Computed properties of GeBiSb3Te7 (P3m1)

The starting structure is that of GeSb4Te7 (P-3m1), with 1/4 of the Sb replaced by Bi in one ordered arrangement.

We optimised the atoms and lattice with plane-wave rVV10 in our DFT code, keeping the symmetry. We then ran the hybrid HSE06@PBE (GPAW) and r2SCAN (our DFT code) on the result.

Computing times, on virtual CPUs of a shared Intel Xeon (Granite Rapids) server
Method | k-points | One run
rVV10 (our DFT code) | 7×7×1 | 2.6 min on 1 CPU
r2SCAN (our DFT code) | 7×7×1 | 82 s on 1 CPU
HSE06@PBE (GPAW) | 4×4×1 | not given
One run is the wall time to compute the 12-atom cell from scratch, at fixed geometry with those k-points, plus any analysis of its bands, orbitals and charges, which differs between methods.

The HSE06@PBE k-mesh misses a band edge, which was reached by a step of 0.35 eV along the rVV10 bands. Spin-orbit coupling is left out of the properties listed below, though the crystal holds Bi and Te. The geometry comes from the rVV10 functional, which tends to make lattice constants too large, by up to about 3%. A review of the runs doubts the band gap from HSE06@PBE (GPAW), as the step to a band edge, which was taken from another method's bands, may not hold here.

The crystal is trigonal, P3m1 (No. 156), with a = 4.397 Å, c = 24.020 Å. Its sites are Ge 1a (0, 0, 0.5006); Sb 1c (2/3, 1/3, 0.9129), 1b (1/3, 2/3, 0.3449), 1c (2/3, 1/3, 0.6565); Te 1b (1/3, 2/3, 0.8416), 1c (2/3, 1/3, 0.1591), 1a (0, 0, 0.7278), 1c (2/3, 1/3, 0.4296), 1b (1/3, 2/3, 0.5721), 1a (0, 0, 0.9967), 1a (0, 0, 0.2738); Bi 1b (1/3, 2/3, 0.0844). Ge has 6 Te at 3.06 Å; Bi has 6 Te at 3.11 to 3.30 Å; Sb has 6 Te at 3.06 to 3.25 Å.

Property | Method and value
Band gap (eV) | rVV10 gives 0.20, HSE06@PBE gives 0.40, r2SCAN gives 0.39
Formation energy (eV/atom) | rVV10 gives −0.141
Volume per atom (Å³) | rVV10 gives 33.52
Harmonic-mean electron mass (m_e) | r2SCAN gives 0.139
Harmonic-mean hole mass (m_e) | r2SCAN gives 0.06

The rVV10 gap is so narrow that the bands may be crossed or inverted.